Relaxed structures: MgCo

One point defect at a time was put into MgCo: Mg vacancy; Co-on-Mg antisite; Co vacancy (site 1 of 2). The perfect cell has 24 atoms. Its lattice was held, and the atoms relaxed.

MgCo (Fd-3m), spin-polarized, relaxed in r2SCAN:
{"group": "Fd-3m", "origin": 2, "cell": {"a": 11.349}, "sites": [["Co", "16c", 0, 0, 0], ["Co", "32e", 0.0483, 0.0483, 0.2018], ["Mg", "48f", 0.0744, 0.375, 0.875]]}

A neutral Mg vacancy in MgCo (Fd-3m), 24-atom cell, spin-polarized, relaxed in r2SCAN:
{"group": "Imm2", "cell": {"a": 8.025, "b": 8.025, "c": 11.349}, "sites": [["Co", "4c", 0.1492, 0, 0.4248], ["Co", "4c", 0.155, 0.5, 0.3283], ["Co", "4c", 0.241, 0.5, 0.1282], ["Co", "4d", 0, 0.1445, 0.5733], ["Co", "4d", 0, 0.2585, 0.3707], ["Co", "4d", 0, 0.3393, 0.1696], ["Mg", "2a", 0, 0, 0.1977], ["Mg", "2a", 0, 0, 0.804], ["Mg", "2b", 0, 0.5, 0.9506], ["Mg", "8e", 0.198, 0.3, 0.7512], ["Mg", "8e", 0.2093, 0.1918, 0.0012]]}

A neutral Mg vacancy in MgCo (Fd-3m), 24-atom cell, spin-polarized, relaxed in PBEsol:
{"group": "Imm2", "cell": {"a": 7.923, "b": 7.923, "c": 11.204}, "sites": [["Co", "4c", 0.1497, 0.5, 0.325], ["Co", "4c", 0.1549, 0, 0.4211], ["Co", "4c", 0.2496, 0.5, 0.1258], ["Co", "4d", 0, 0.1478, 0.575], ["Co", "4d", 0, 0.2485, 0.3739], ["Co", "4d", 0, 0.344, 0.1714], ["Mg", "2a", 0, 0, 0.2005], ["Mg", "2a", 0, 0, 0.8009], ["Mg", "2b", 0, 0.5, 0.9536], ["Mg", "8e", 0.2002, 0.299, 0.7515], ["Mg", "8e", 0.2155, 0.1947, 0.0017]]}

A neutral Co-on-Mg antisite in MgCo (Fd-3m), 24-atom cell, spin-polarized, relaxed in r2SCAN:
{"group": "Imm2", "cell": {"a": 8.025, "b": 8.025, "c": 11.349}, "sites": [["Co", "2b", 0, 0.5, 0.5183], ["Co", "4c", 0.1479, 0, 0.4288], ["Co", "4c", 0.1588, 0.5, 0.3276], ["Co", "4c", 0.2416, 0.5, 0.1294], ["Co", "4d", 0, 0.1554, 0.5743], ["Co", "4d", 0, 0.2612, 0.3785], ["Co", "4d", 0, 0.3406, 0.1709], ["Mg", "2a", 0, 0, 0.2043], ["Mg", "2a", 0, 0, 0.7979], ["Mg", "2b", 0, 0.5, 0.9523], ["Mg", "8e", 0.1961, 0.3046, 0.7492], ["Mg", "8e", 0.2019, 0.1921, 0.0028]]}

A neutral Co-on-Mg antisite in MgCo (Fd-3m), 24-atom cell, spin-polarized, relaxed in PBEsol:
{"group": "Imm2", "cell": {"a": 7.923, "b": 7.923, "c": 11.204}, "sites": [["Co", "2b", 0, 0.5, 0.524], ["Co", "4c", 0.1507, 0.5, 0.3272], ["Co", "4c", 0.1515, 0, 0.4256], ["Co", "4c", 0.2495, 0, 0.6249], ["Co", "4d", 0, 0.1621, 0.5769], ["Co", "4d", 0, 0.253, 0.3783], ["Co", "4d", 0, 0.3456, 0.1728], ["Mg", "2a", 0, 0, 0.2055], ["Mg", "2a", 0, 0, 0.7958], ["Mg", "2b", 0, 0.5, 0.9553], ["Mg", "8e", 0.199, 0.3026, 0.7497], ["Mg", "8e", 0.2087, 0.1944, 0.0023]]}

A neutral Co vacancy (site 1 of 2) in MgCo (Fd-3m), 24-atom cell, spin-polarized, relaxed in r2SCAN:
{"group": "R-3m", "cell": {"a": 8.025, "c": 19.658}, "sites": [["Co", "6c", 0, 0, 0.2028], ["Co", "9d", 0, 0.5, 0.5], ["Co", "18h", 0.1002, 0.2004, 0.0964], ["Mg", "18h", 0.0667, 0.5333, 0.108], ["Mg", "18h", 0.0697, 0.5348, 0.358]]}

A neutral Co vacancy (site 1 of 2) in MgCo (Fd-3m), 24-atom cell, spin-polarized, relaxed in PBEsol:
{"group": "R-3m", "cell": {"a": 7.923, "c": 19.406}, "sites": [["Co", "6c", 0, 0, 0.2012], ["Co", "9d", 0, 0.5, 0.5], ["Co", "18h", 0.0995, 0.1989, 0.098], ["Mg", "18h", 0.0632, 0.5316, 0.1092], ["Mg", "18h", 0.065, 0.5325, 0.3592]]}
